Monoclinic Ge3S4Te2 from first principles

Ge3S4Te2 was modelled from Hf3S4Te2 (C2/m; itself made from HfS2 by substitution) by replacing Hf by Ge.

The DFT code relaxed the cell in r2SCAN+D3(BJ), with the DFT code's soft PAW datasets, plane waves to 500 eV, Gaussian smearing of 0.1 eV. A copy was also relaxed with the hybrid HSE06+D3(BJ) and rVV10.

Computing times, on virtual CPUs of a shared AMD EPYC server
Method | k-points | One run
r2SCAN+D3(BJ) | 8×8×4 | 82 s on 1 CPU
rVV10 | 8×8×4 | 60 s on 1 CPU
HSE06+D3(BJ) | 8×8×4 | 64 s on 8 CPUs
One run is the wall time to compute the 9-atom cell from scratch, at fixed geometry with those k-points, plus any analysis of its bands, orbitals and charges, which differs between methods.

A machine-learned potential finds that this structure, once disturbed, distorts and gains at least 15 meV per atom. The formation energy's elemental references include the S8 molecule. HSE06+D3(BJ): In tests on layered crystals, this functional made a layer's own lattice about 1% too small, and put the layers about 3% too close. HSE06+D3(BJ) tends to make a metal's bands too wide and its moments too large, so a GGA is often nearer to measurement. The density of states is a broadened average over interpolated bands, and can be 20% or more from the value at the Fermi level itself.

The crystal is monoclinic (C2/m). Its primitive cell in POSCAR format:
Ge3S4Te2
1.0
0 -3.4137 0
-7.7743 1.7069 0.1271
2.936 0 -8.2852
S Te Ge
4 2 3
Direct
0.4382 0.8763 0.6905
0.2098 0.4195 0.6265
0.7902 0.5805 0.3735
0.5618 0.1237 0.3095
0.1401 0.2802 0.0005
0.8599 0.7198 0.9995
0.1742 0.3484 0.3407
0.8258 0.6516 0.6593
0.5 0 0

Property | r2SCAN+D3(BJ) | HSE06+D3(BJ) | rVV10
Formation energy (eV/atom) | −0.157 | −0.182 | −0.123
Volume per atom (Å³) | 24.29 | 22.62 | 25.47
Density of states at E_F (states/eV per atom) | 0.18 | 0.16 | 0.21
Highest phonon at Γ (cm⁻¹) | n/a | n/a | 323

It has no band gap in r2SCAN+D3(BJ), and the states at the Fermi level are mainly Te p and S p. It has none in HSE06+D3(BJ) either.

At 0 K, rVV10 finds no imaginary vibration at the zone centre.